Relaxed structures: InAu2Sb

Films of InAu2Sb with (11-20) faces were cut to different thicknesses. Each has the bulk's composition, and bare surfaces. Indices refer to the conventional cell of the ordered crystal (R-3m). The in-plane lattice was held at the bulk's, and all atoms relaxed.

The (11-20) surface of InAu2Sb (R-3m), 4.2 Å film, relaxed in r2SCAN:
8
Lattice="6.5006 0.043 0 -2.7365 6.7091 0 0 0 15.0859" pbc="T T F"
In -1.368 3.355 5.616
Sb 3.25 0.022 6.943
Au 0.642 1.239 7.002
Au 3.122 5.514 7.002
Au 4.49 2.159 8.084
Sb 1.882 3.376 8.142
Au -0.726 4.593 8.084
In 0 0 9.47

The (11-20) surface of InAu2Sb (R-3m), 4.2 Å film, relaxed in PBEsol:
8
Lattice="6.3742 -0.0021 0 -2.7298 6.6926 0 0 0 15.0859" pbc="T T F"
In -1.365 3.346 5.701
Au 0.604 1.246 6.908
Au 3.041 5.444 6.908
Sb 3.187 -0.001 6.975
Sb 1.822 3.345 8.111
Au 4.406 2.098 8.178
Au -0.761 4.592 8.178
In 0 0 9.385

The (11-20) surface of InAu2Sb (R-3m), 6.3 Å film, relaxed in r2SCAN:
12
Lattice="6.5006 0.043 0 -2.7365 6.7091 0 0 0 17.1719" pbc="T T F"
Sb 3.25 0.022 6.365
Au 0.931 1.724 6.544
Au 2.833 5.028 6.544
In -1.368 3.355 6.735
In 0 0 8.586
Au 4.008 1.455 8.586
Sb 1.882 3.376 8.586
Au -0.244 5.297 8.586
In -1.368 3.355 10.436
Au 0.931 1.724 10.628
Au 2.833 5.028 10.628
Sb 3.25 0.022 10.807

The (11-20) surface of InAu2Sb (R-3m), 6.3 Å film, relaxed in PBEsol:
12
Lattice="6.3742 -0.0021 0 -2.7298 6.6926 0 0 0 17.1719" pbc="T T F"
Sb 3.187 -0.001 6.354
Au 0.9 1.69 6.547
Au 2.744 5 6.547
In -1.365 3.346 6.763
In 0 0 8.586
Au 3.905 1.408 8.586
Sb 1.822 3.345 8.586
Au -0.261 5.282 8.586
In -1.365 3.346 10.408
Au 0.9 1.69 10.625
Au 2.744 5 10.625
Sb 3.187 -0.001 10.818

The (11-20) surface of InAu2Sb (R-3m), 8.3 Å film, relaxed in r2SCAN:
16
Lattice="6.5006 0.043 0 -2.7365 6.7091 0 0 0 19.2578" pbc="T T F"
Sb 3.25 0.022 6.535
Au 0.649 1.269 6.627
Au 3.115 5.483 6.627
In -1.368 3.355 6.737
Sb 1.882 3.376 7.974
Au 3.945 1.477 8.72
Au -0.181 5.276 8.72
In 0 0 9.015
In -1.368 3.355 10.243
Au 1.187 1.921 10.538
Au 2.577 4.831 10.538
Sb 3.25 0.022 11.284
In 0 0 12.521
Au 4.483 2.129 12.631
Au -0.719 4.624 12.631
Sb 1.882 3.376 12.723

The (11-20) surface of InAu2Sb (R-3m), 8.3 Å film, relaxed in PBEsol:
16
Lattice="6.3742 -0.0021 0 -2.7298 6.6926 0 0 0 19.2578" pbc="T T F"
Sb 3.187 -0.001 6.524
Au 0.601 1.246 6.63
Au 3.044 5.444 6.63
In -1.365 3.346 6.799
Sb 1.822 3.345 7.937
Au 3.792 1.388 8.776
Au -0.148 5.302 8.776
In 0 0 9.043
In -1.365 3.346 10.215
Au 1.217 1.956 10.482
Au 2.427 4.735 10.482
Sb 3.187 -0.001 11.321
In 0 0 12.458
Au 4.409 2.098 12.627
Au -0.764 4.593 12.627
Sb 1.822 3.345 12.734
